Computed properties of Mg3Co4Si4 (I-43m)

The starting structure is a calculated one from the Alexandria database (agm005708802).

The geometry is from r2SCAN (VASP, 450 eV cutoff) under symmetry constraints. Values from PBEsol (VASP) and the machine-learned potential MACE-MPA-0 follow a separate relaxation.

Computing times, on virtual CPUs of a shared Intel Xeon server
Method | k-points | One run
r2SCAN (VASP) | 6×6×6 | not given
r2SCAN (GPAW) | 6×6×6 | 2 min on 6 CPUs
PBEsol (VASP) | 6×6×6 | not given
MS-B86bl (VASP) | 6×6×6 | not given
MS2 (VASP) | 6×6×6 | not given
HSE06 (VASP) | 6×6×6 | not given
MACE-MPA-0 | n/a | under 1 s on 1 CPU
PBEsol+DMFT (w2dynamics) | 10×10×10 | not given
One run is the wall time to compute the 11-atom cell from scratch, at fixed geometry with those k-points, plus any analysis of its bands, orbitals and charges, which differs between methods. HSE06 (VASP) takes its exact exchange from every second k-point along each axis. DMFT's k-points and times are for primitive cells, which can have fewer atoms, and one run covers its bands and all the iterations of its loop.

The properties listed below are for a state with no moment on Co. The thermal expansion is from quasi-harmonic theory to first order, for the perfect crystal. Against 85 measured crystals, PBEsol's mean coefficient was typically 8% off in insulators and 12% in metals, mostly too low, and one time in ten a quarter off or more. The phonons were computed in supercells, with k-meshes of their own and a smearing of 0.3 eV. The heat capacity is that of harmonic phonons and any free electrons at the static lattice, with the work of expansion. Against 97 measured crystals, PBEsol's heat capacity was typically 1.5% off, and one time in ten 5% or more.

Method | Formation energy (eV/atom) | Volume per atom (Å³) | Mean linear thermal expansion coefficient at 300 K (10⁻⁶/K) | Heat capacity at constant pressure at 300 K (J/(K·mol of atoms))
r2SCAN | −0.307 | 14.54 | n/a | n/a
PBEsol | −0.426 | 14.51 | 8.02 | 22.2
MACE-MPA-0 | −0.365 | 14.91 | n/a | n/a

It has no band gap in r2SCAN, and the states at the Fermi level are mainly Co d. It has none in HSE06 either. Dynamical mean-field theory (PBEsol+DMFT in w2dynamics; U = 7.3 eV and J = 0.88 eV on Co d) describes the paramagnet at 600 K. Such results depend on U and J. The paramagnet is a Fermi liquid. It has a mass enhancement of 1.2 and no large unscreened d moment.

At 0 K, PBEsol finds no imaginary vibration at the zone centre.

Cubic, I-43m (No. 217), with a = 6.839 Å
Mg 6b (0, 0, 1/2)
Si 8c (0.189, 0.189, 0.189)
Co 8c (0.369, 0.369, 0.369)